Relaxed structures: CuBiSeTe

One point defect at a time was put into a sheet of CuBiSeTe: Se-on-Cu antisite; Se-on-Te antisite. The perfect cell has 32 atoms. Its lattice was held, and the atoms relaxed.

A sheet of CuBiSeTe, relaxed in r2SCAN (VASP):
32
Lattice="8.4766 0 0 -4.2383 7.3409 0 0 0 23.9831" pbc="T T F"
Se 2.119 1.223 6.524
Se 6.357 1.223 6.524
Se 0 4.894 6.524
Se 4.238 4.894 6.524
Bi 0 0 7.994
Bi 4.238 0 7.994
Bi -2.119 3.67 7.994
Bi 2.119 3.67 7.994
Te 0 2.447 10.178
Te 4.238 2.447 10.178
Te -2.119 6.117 10.178
Te 2.119 6.117 10.178
Cu 2.119 1.223 11.206
Cu 6.357 1.223 11.206
Cu 0 4.894 11.206
Cu 4.238 4.894 11.206
Cu 0 2.447 12.777
Cu 4.238 2.447 12.777
Cu -2.119 6.117 12.777
Cu 2.119 6.117 12.777
Te 2.119 1.223 13.805
Te 6.357 1.223 13.805
Te 0 4.894 13.805
Te 4.238 4.894 13.805
Bi 0 0 15.989
Bi 4.238 0 15.989
Bi -2.119 3.67 15.989
Bi 2.119 3.67 15.989
Se 0 2.447 17.459
Se 4.238 2.447 17.459
Se -2.119 6.117 17.459
Se 2.119 6.117 17.459

A sheet of CuBiSeTe, relaxed in PBEsol (VASP):
32
Lattice="8.3875 0 0 -4.1937 7.2638 0 0 0 23.9831" pbc="T T F"
Se 2.097 1.211 6.562
Se 6.291 1.211 6.562
Se 0 4.843 6.562
Se 4.194 4.843 6.562
Bi 0 0 8.044
Bi 4.194 0 8.044
Bi -2.097 3.632 8.044
Bi 2.097 3.632 8.044
Te 0 2.421 10.193
Te 4.194 2.421 10.193
Te -2.097 6.053 10.193
Te 2.097 6.053 10.193
Cu 2.097 1.211 11.214
Cu 6.291 1.211 11.214
Cu 0 4.843 11.214
Cu 4.194 4.843 11.214
Cu 0 2.421 12.769
Cu 4.194 2.421 12.769
Cu -2.097 6.053 12.769
Cu 2.097 6.053 12.769
Te 2.097 1.211 13.79
Te 6.291 1.211 13.79
Te 0 4.843 13.79
Te 4.194 4.843 13.79
Bi 0 0 15.939
Bi 4.194 0 15.939
Bi -2.097 3.632 15.939
Bi 2.097 3.632 15.939
Se 0 2.421 17.421
Se 4.194 2.421 17.421
Se -2.097 6.053 17.421
Se 2.097 6.053 17.421

A neutral Se-on-Cu antisite in a sheet of CuBiSeTe, 32-atom cell, spin-polarized, relaxed in r2SCAN (VASP):
32
Lattice="8.4766 0 0 -4.2383 7.3409 0 0 0 23.9831" pbc="T T F"
Se 2.119 1.223 6.322
Se 6.357 1.108 6.458
Se 0.1 4.952 6.458
Se 4.138 4.952 6.458
Bi -2.119 3.67 7.775
Bi 0.043 0.025 7.922
Bi 4.195 0.025 7.922
Bi 2.119 3.621 7.922
Se 2.119 1.223 10.095
Te 2.119 6.117 10.164
Te -0.31 2.626 10.258
Te 4.548 2.626 10.258
Te -2.119 5.76 10.258
Cu 6.357 1.119 11.367
Cu 0.091 4.946 11.367
Cu 4.148 4.946 11.367
Cu 2.119 6.117 12.783
Cu -0.062 2.483 12.911
Cu 4.3 2.483 12.911
Cu -2.119 6.046 12.911
Te 2.119 1.223 13.68
Te 6.357 1.196 13.935
Te 0.023 4.908 13.935
Te 4.215 4.908 13.935
Bi 0.045 0.026 16.04
Bi 4.194 0.026 16.04
Bi 2.119 3.619 16.04
Bi -2.119 3.67 16.118
Se 2.119 6.117 17.454
Se -0.006 2.451 17.556
Se 4.245 2.451 17.556
Se -2.119 6.11 17.556

A neutral Se-on-Cu antisite in a sheet of CuBiSeTe, 32-atom cell, spin-polarized, relaxed in PBEsol (VASP):
32
Lattice="8.3875 0 0 -4.1937 7.2638 0 0 0 23.9831" pbc="T T F"
Se 2.097 1.211 6.396
Se 6.291 1.067 6.495
Se 0.124 4.914 6.495
Se 4.07 4.914 6.495
Bi -2.097 3.632 7.72
Bi 0.051 0.03 8.009
Bi 4.142 0.03 8.009
Bi 2.097 3.573 8.009
Se 2.097 1.211 10.152
Te -0.325 2.609 10.242
Te 4.519 2.609 10.242
Te -2.097 5.677 10.242
Te 2.097 6.053 10.203
Cu 6.291 1.112 11.393
Cu 0.085 4.892 11.393
Cu 4.108 4.892 11.393
Cu 2.097 6.053 12.811
Cu -0.077 2.466 12.864
Cu 4.271 2.466 12.864
Cu -2.097 5.964 12.864
Te 2.097 1.211 13.603
Te 6.291 1.194 13.934
Te 0.014 4.851 13.934
Te 4.179 4.851 13.934
Bi 0.062 0.036 15.989
Bi 4.132 0.036 15.989
Bi 2.097 3.56 15.989
Bi -2.097 3.632 16.088
Se 2.097 6.053 17.389
Se 0.002 2.42 17.53
Se 4.192 2.42 17.53
Se -2.097 6.055 17.53

A neutral Se-on-Te antisite in a sheet of CuBiSeTe, 32-atom cell, relaxed in r2SCAN (VASP):
32
Lattice="8.4766 0 0 -4.2383 7.3409 0 0 0 23.9831" pbc="T T F"
Se 2.119 1.223 6.528
Se 6.357 1.25 6.577
Se -0.023 4.881 6.577
Se 4.261 4.881 6.577
Bi 0.018 0.011 8.025
Bi 4.22 0.011 8.025
Bi 2.119 3.649 8.025
Bi -2.119 3.67 8.065
Te 0.029 2.43 10.241
Te 4.209 2.43 10.241
Te 2.119 6.117 10.155
Te -2.119 6.151 10.241
Cu 6.357 1.207 11.155
Cu 0.014 4.902 11.155
Cu 4.224 4.902 11.155
Cu 2.119 1.223 11.389
Cu 2.119 6.117 12.755
Cu 0.132 2.371 12.857
Cu 4.106 2.371 12.857
Cu -2.119 6.27 12.857
Se 2.119 1.223 13.833
Te 6.357 1.237 13.753
Te -0.012 4.887 13.753
Te 4.25 4.887 13.753
Bi 0.003 0.002 15.899
Bi 4.235 0.002 15.899
Bi -2.119 3.67 15.947
Bi 2.119 3.667 15.899
Se 0.008 2.442 17.392
Se 4.23 2.442 17.392
Se -2.119 6.127 17.392
Se 2.119 6.117 17.359

A neutral Se-on-Te antisite in a sheet of CuBiSeTe, 32-atom cell, relaxed in PBEsol (VASP):
32
Lattice="8.3875 0 0 -4.1937 7.2638 0 0 0 23.9831" pbc="T T F"
Se 2.097 1.211 6.546
Se 6.291 1.243 6.61
Se -0.028 4.826 6.61
Se 4.221 4.826 6.61
Bi 0.02 0.012 8.06
Bi 4.174 0.012 8.06
Bi -2.097 3.632 8.124
Bi 2.097 3.609 8.06
Te 2.097 6.053 10.156
Te 0.032 2.403 10.256
Te 4.162 2.403 10.256
Te -2.097 6.09 10.256
Cu 6.291 1.191 11.164
Cu 0.017 4.852 11.164
Cu 4.176 4.852 11.164
Cu 2.097 1.211 11.397
Cu 2.097 6.053 12.734
Cu 0.128 2.347 12.856
Cu 4.066 2.347 12.856
Cu -2.097 6.201 12.856
Te 6.291 1.225 13.739
Te -0.012 4.836 13.739
Te 4.206 4.836 13.739
Se 2.097 1.211 13.826
Bi 0.005 0.003 15.856
Bi 4.188 0.003 15.856
Bi -2.097 3.632 15.905
Bi 2.097 3.626 15.856
Se 2.097 6.053 17.328
Se 0.009 2.416 17.363
Se 4.185 2.416 17.363
Se -2.097 6.063 17.363
